Relaxed structures: Mo4AlCP2

One point defect at a time was put into Mo4AlCP2: Mo vacancy (next to 3 P); Mo vacancy (next to 3 C). The perfect cell has 32 atoms. Its lattice was held, and the atoms relaxed.

A neutral Mo vacancy (next to 3 P) in Mo4AlCP2 (P-3m1), 32-atom cell, relaxed in PBE (VASP):
{"group": "P3m1", "cell": {"a": 6.233, "c": 13.444}, "sites": [["Al", "1a", 0, 0, 0.4927], ["Al", "3d", 0.5174, 0.0347, 0.5003], ["C", "1a", 0, 0, 0.004], ["C", "3d", 0.0012, 0.5006, 0.0007], ["Mo", "1b", "1/3", "2/3", 0.0905], ["Mo", "1c", "2/3", "1/3", 0.6663], ["Mo", "1c", "2/3", "1/3", 0.9165], ["Mo", "3d", 0.1649, 0.3298, 0.9155], ["Mo", "3d", 0.1679, 0.3359, 0.6585], ["Mo", "3d", 0.3301, 0.1651, 0.3306], ["Mo", "3d", 0.3369, 0.1685, 0.0873], ["P", "1b", "1/3", "2/3", 0.7776], ["P", "1c", "2/3", "1/3", 0.2209], ["P", "3d", 0.1804, 0.3607, 0.2264], ["P", "3d", 0.3281, 0.1641, 0.7784]]}

A neutral Mo vacancy (next to 3 C) in Mo4AlCP2 (P-3m1), 32-atom cell, relaxed in PBE (VASP):
{"group": "P3m1", "cell": {"a": 6.233, "c": 13.444}, "sites": [["Al", "1b", "1/3", "2/3", 0.5032], ["Al", "3d", 0.3582, 0.1791, 0.4995], ["C", "1b", "1/3", "2/3", 0.0012], ["C", "3d", 0.3217, 0.1609, 0.9955], ["Mo", "1a", 0, 0, 0.6633], ["Mo", "1c", "2/3", "1/3", 0.0835], ["Mo", "1c", "2/3", "1/3", 0.333], ["Mo", "3d", 0.0035, 0.5017, 0.6657], ["Mo", "3d", 0.1614, 0.3228, 0.0821], ["Mo", "3d", 0.1659, 0.3317, 0.338], ["Mo", "3d", 0.5016, 0.0032, 0.9172], ["P", "1a", 0, 0, 0.2195], ["P", "1c", "2/3", "1/3", 0.7821], ["P", "3d", 0.0045, 0.5022, 0.2192], ["P", "3d", 0.1608, 0.3216, 0.7829]]}
